Relaxed structures from a DFT study of N on Te's site in ZnTe (F-43m)

They can include metastable forms and reference structures, such as a clean host or a free molecule. Learned potentials proposed many of the starting structures, and made any amorphous part.

A periodic cell (NTe26Zn27, charge -1), relaxed in DD-RSH-CAM:
54
Lattice="9.1221 0 -9.1221 0 9.1221 -9.1221 9.1221 9.1221 0" pbc="T T T"
Zn 15.206 15.216 -18.217
Zn 9.492 9.498 -17.875
Zn 11.789 11.798 -17.87
Te 13.596 13.595 -16.793
Te 16.807 16.806 -16.773
N 10.645 10.643 -16.726
Zn 11.793 9.499 -15.574
Zn 9.493 11.792 -15.576
Zn 9.109 6.127 -15.19
Zn 6.124 9.114 -15.188
Zn 15.152 12.178 -15.199
Zn 12.171 15.151 -15.197
Te 10.691 7.683 -13.768
Te 13.595 10.582 -13.774
Te 7.682 10.693 -13.766
Te 10.577 13.596 -13.771
Te 16.726 13.667 -13.688
Te 13.675 16.715 -13.689
Zn 6.084 6.082 -12.164
Zn 12.138 6.097 -12.162
Zn 9.11 9.117 -12.206
Zn 15.206 9.163 -12.162
Zn 6.085 12.149 -12.163
Zn 12.171 12.181 -12.218
Zn 9.151 15.217 -12.163
Zn 9.118 3.058 -12.109
Zn 3.061 9.116 -12.116
Te 10.642 10.642 -10.665
Te 10.708 4.476 -10.556
Te 7.607 7.596 -10.637
Te 13.685 7.607 -10.642
Te 16.811 10.587 -10.554
Te 4.485 10.702 -10.565
Te 7.605 13.687 -10.642
Te 13.68 13.671 -10.643
Te 10.596 16.802 -10.564
Zn 6.134 3.061 -9.128
Zn 9.117 6.034 -9.128
Zn 3.059 6.129 -9.136
Zn 6.04 9.12 -9.137
Zn 12.156 9.14 -9.112
Zn 9.132 12.164 -9.115
Te 10.645 7.581 -7.603
Te 4.483 7.683 -7.553
Te 7.584 10.641 -7.604
Te 13.706 10.642 -7.6
Te 10.645 13.704 -7.603
Te 7.689 4.476 -7.539
Zn 6.084 6.098 -6.107
Zn 9.137 9.14 -6.089
Zn 12.159 12.164 -6.086
Te 4.561 4.567 -4.562
Te 7.604 7.61 -4.561
Te 10.648 10.642 -4.538

A periodic cell (NTe26Zn27, charge -2, net moment 1 μB), relaxed in DD-RSH-CAM:
54
Lattice="9.1221 0 -9.1221 0 9.1221 -9.1221 9.1221 9.1221 0" pbc="T T T"
Zn 15.198 15.211 -18.203
Zn 9.491 9.47 -17.872
Zn 11.773 11.727 -17.878
Te 13.585 13.594 -16.819
Te 16.787 16.796 -16.777
N 10.632 10.606 -16.734
Zn 11.767 9.471 -15.603
Zn 9.483 11.73 -15.593
Zn 9.103 6.139 -15.187
Zn 6.131 9.12 -15.182
Zn 15.125 12.187 -15.209
Zn 12.163 15.129 -15.207
Te 10.691 7.681 -13.759
Te 13.594 10.576 -13.775
Te 7.674 10.708 -13.763
Te 10.551 13.595 -13.783
Te 16.721 13.662 -13.692
Te 13.667 16.711 -13.699
Zn 12.109 6.093 -12.166
Zn 9.101 9.123 -12.218
Zn 15.198 9.182 -12.17
Zn 6.079 12.117 -12.166
Zn 12.161 12.187 -12.245
Zn 9.167 15.212 -12.17
Zn 15.202 15.204 -12.166
Zn 9.12 3.069 -12.092
Zn 3.065 9.12 -12.111
Te 13.685 7.605 -10.653
Te 10.639 10.648 -10.668
Te 7.592 13.695 -10.655
Te 10.724 4.478 -10.552
Te 7.61 7.594 -10.636
Te 16.798 10.583 -10.568
Te 4.484 10.71 -10.568
Te 13.675 13.663 -10.647
Te 10.591 16.797 -10.578
Zn 6.151 3.07 -9.124
Zn 9.118 6.016 -9.126
Zn 3.061 6.14 -9.142
Zn 6.031 9.124 -9.143
Zn 12.162 9.138 -9.123
Zn 9.12 12.18 -9.128
Te 10.642 7.588 -7.604
Te 4.488 7.682 -7.553
Te 7.583 10.649 -7.607
Te 13.703 10.648 -7.601
Te 10.643 13.707 -7.604
Te 7.691 4.478 -7.521
Zn 3.046 3.057 -6.076
Zn 6.079 6.093 -6.135
Zn 9.125 9.139 -6.082
Te 4.568 4.578 -4.554
Te 7.594 7.605 -4.56
Te 10.646 10.648 -4.539

A periodic cell (NTe26Zn27, charge -3), relaxed in DD-RSH-CAM:
54
Lattice="9.1221 0 -9.1221 0 9.1221 -9.1221 9.1221 9.1221 0" pbc="T T T"
Zn 15.182 15.199 -18.188
Zn 9.492 9.416 -17.855
Zn 11.756 11.641 -17.885
Te 13.565 13.582 -16.844
Te 16.763 16.785 -16.779
N 10.624 10.549 -16.741
Zn 11.749 9.423 -15.62
Zn 9.482 11.657 -15.617
Zn 9.096 6.151 -15.182
Zn 6.135 9.131 -15.178
Zn 15.1 12.194 -15.22
Zn 12.157 15.11 -15.217
Te 13.594 10.57 -13.774
Te 7.676 10.72 -13.766
Te 10.531 13.589 -13.802
Te 10.69 7.677 -13.746
Te 16.717 13.655 -13.695
Te 13.658 16.71 -13.708
Zn 12.152 12.196 -12.269
Zn 12.079 6.082 -12.16
Zn 9.092 9.129 -12.226
Zn 15.195 9.204 -12.172
Zn 6.078 12.09 -12.176
Zn 9.186 15.206 -12.182
Zn 15.198 15.206 -12.171
Zn 9.121 3.079 -12.07
Zn 3.07 9.132 -12.105
Te 13.686 7.604 -10.662
Te 10.637 10.656 -10.67
Te 7.582 13.708 -10.669
Te 7.613 7.589 -10.635
Te 16.792 10.573 -10.573
Te 4.489 10.722 -10.571
Te 13.672 13.659 -10.649
Te 10.588 16.791 -10.598
Te 10.742 4.468 -10.536
Zn 6.025 9.13 -9.154
Zn 6.173 3.08 -9.123
Zn 9.121 5.996 -9.124
Zn 3.065 6.155 -9.147
Zn 12.17 9.139 -9.134
Zn 9.11 12.199 -9.141
Te 10.64 7.596 -7.608
Te 4.502 7.681 -7.554
Te 7.582 10.659 -7.611
Te 13.702 10.66 -7.603
Te 10.642 13.716 -7.605
Te 7.707 4.47 -7.503
Zn 6.086 6.087 -6.164
Zn 3.056 3.078 -6.066
Zn 9.116 9.14 -6.076
Te 7.588 7.607 -4.557
Te 4.578 4.596 -4.548
Te 10.643 10.658 -4.54

A periodic cell (NTe26Zn27, net moment 1 μB), relaxed in DD-RSH-CAM:
54
Lattice="9.1221 0 -9.1221 0 9.1221 -9.1221 9.1221 9.1221 0" pbc="T T T"
Zn 15.202 15.219 -18.216
Zn 9.492 9.5 -17.874
Zn 11.789 11.798 -17.869
Te 13.595 13.586 -16.792
Te 16.805 16.799 -16.778
N 10.643 10.641 -16.724
Zn 11.794 9.501 -15.574
Zn 9.495 11.796 -15.576
Zn 9.11 6.134 -15.191
Zn 6.128 9.124 -15.186
Zn 15.148 12.183 -15.197
Zn 12.17 15.157 -15.201
Te 10.695 7.676 -13.766
Te 13.595 10.568 -13.775
Te 7.678 10.698 -13.762
Te 10.579 13.588 -13.774
Te 16.727 13.662 -13.688
Te 13.675 16.709 -13.692
Zn 6.084 6.089 -12.164
Zn 12.134 6.099 -12.158
Zn 9.107 9.127 -12.209
Zn 15.205 9.162 -12.162
Zn 6.084 12.154 -12.163
Zn 12.173 12.183 -12.222
Zn 9.154 15.22 -12.166
Zn 9.115 3.063 -12.105
Zn 3.064 9.127 -12.115
Te 10.64 10.637 -10.666
Te 10.707 4.468 -10.554
Te 7.61 7.591 -10.637
Te 13.684 7.603 -10.642
Te 16.812 10.572 -10.553
Te 4.487 10.702 -10.565
Te 7.603 13.688 -10.643
Te 13.68 13.663 -10.643
Te 10.594 16.798 -10.563
Zn 6.137 3.065 -9.131
Zn 9.119 6.04 -9.127
Zn 3.058 6.135 -9.135
Zn 6.04 9.129 -9.139
Zn 12.158 9.144 -9.114
Zn 9.129 12.174 -9.119
Te 10.644 7.579 -7.603
Te 7.584 10.637 -7.605
Te 13.707 10.637 -7.6
Te 10.645 13.698 -7.602
Te 7.691 4.468 -7.54
Te 4.482 7.679 -7.55
Zn 3.041 3.052 -6.082
Zn 6.088 6.1 -6.11
Zn 9.135 9.145 -6.087
Te 4.563 4.569 -4.56
Te 7.605 7.605 -4.562
Te 10.649 10.638 -4.537
